Relaxed structures: Zr2TaNb5N5

One point defect at a time was put into Zr2TaNb5N5: N vacancy (site 4 of 5); Zr vacancy (5-fold site). The perfect cell has 26 atoms. Its lattice was held, and the atoms relaxed.

A neutral N vacancy (site 4 of 5) in Zr2TaNb5N5 (Pmm2), 26-atom cell, relaxed in r2SCAN:
25
Lattice="-4.4135 4.4347 0 -4.4135 -4.4347 0 4.4135 0 8.7438" pbc="T T T"
Nb -4.413 -2.217 0.008
Nb -4.413 2.217 0.014
N -6.62 0 2.145
N -2.207 0 2.145
N -4.413 -2.217 2.184
Nb -2.209 -2.217 2.192
Zr -4.413 0.004 2.206
Zr 0 -0.004 2.206
N -4.413 2.217 2.175
Nb -2.204 2.217 2.192
Nb 0 -2.217 4.373
Nb -2.207 0 4.383
Nb 2.207 0 4.383
Nb 0 2.217 4.372
Nb 0 -0.051 6.518
Nb -4.413 0.051 6.518
Zr -2.243 -2.217 6.558
N 0 -2.217 6.572
N -2.207 0 6.604
N 2.207 0 6.604
Zr -2.17 2.217 6.558
N 0 -4.419 8.733
Ta -2.207 0 8.738
N 0 -0.016 8.733
Ta 2.207 0 8.738

A neutral N vacancy (site 4 of 5) in Zr2TaNb5N5 (Pmm2), 26-atom cell, relaxed in PBEsol:
25
Lattice="-4.387 4.4007 0 -4.387 -4.4007 0 4.387 0 8.6782" pbc="T T T"
Nb -4.387 -2.2 0.009
Nb -4.387 2.2 0.032
N -4.387 -2.2 2.184
Nb -2.197 -2.2 2.174
N -6.58 0 2.151
Zr -4.387 0.002 2.17
N -2.193 0 2.151
Zr 0 -0.002 2.17
N -4.387 2.2 2.168
Nb -2.19 2.2 2.174
Nb -2.193 0 4.35
Nb 2.194 0 4.35
Nb -4.387 2.2 4.335
Nb 0 2.2 4.338
Zr -2.226 -2.2 6.501
N 0 -2.2 6.509
Nb 0 -0.063 6.49
N -2.193 0 6.537
N 2.193 0 6.537
Nb -4.387 0.063 6.49
Zr -2.161 2.2 6.501
N -4.387 0.008 8.658
Ta -2.193 0 8.674
N 0 -0.008 8.658
Ta 2.193 0 8.674

A neutral Zr vacancy (5-fold site) in Zr2TaNb5N5 (Pmm2), 26-atom cell, relaxed in r2SCAN:
25
Lattice="-4.4135 4.4347 0 -4.4135 -4.4347 0 4.4135 0 8.7438" pbc="T T T"
N -4.413 0 0.006
Nb -4.413 -2.245 0.119
Ta -6.695 0 0.117
Ta -2.132 0 0.117
Nb -4.413 2.245 0.119
N -4.413 -2.227 2.196
Nb -2.207 -2.217 2.174
N -6.639 0 2.174
N -2.188 0 2.174
N -4.413 2.227 2.196
Nb -2.207 2.217 2.174
Zr -4.413 0 2.292
Nb 0 -2.172 4.307
Nb -2.145 0 4.308
Nb 2.145 0 4.308
Nb 0 2.172 4.307
Nb -4.413 0 6.357
Nb 0 0 6.367
Zr -2.207 -2.217 6.506
Zr -2.207 2.217 6.506
N 0 -2.208 6.619
N -2.198 0 6.649
N 2.198 0 6.649
N 0 2.208 6.619
N -4.413 0 8.627

A neutral Zr vacancy (5-fold site) in Zr2TaNb5N5 (Pmm2), 26-atom cell, relaxed in PBEsol:
25
Lattice="-4.387 4.4007 0 -4.387 -4.4007 0 4.387 0 8.6782" pbc="T T T"
N -4.387 0 0.003
Nb -4.387 -2.23 0.095
Ta -6.643 0 0.095
Ta -2.131 0 0.095
Nb -4.387 2.23 0.095
N -4.387 -2.224 2.18
Nb -2.194 -2.2 2.162
N -6.611 0 2.163
Zr -4.387 0 2.239
N -2.163 0 2.163
N -4.387 2.224 2.18
Nb -2.194 2.2 2.162
Nb 0 -2.138 4.281
Nb -2.12 0 4.282
Nb 2.12 0 4.282
Nb 0 2.138 4.281
Nb -4.387 0 6.378
Nb 0 0 6.424
Zr -2.193 -2.2 6.465
N 0 -2.199 6.535
Zr -2.193 2.2 6.465
N 0 2.199 6.535
N -2.192 0 6.56
N 2.192 0 6.56
N -4.387 0 8.598
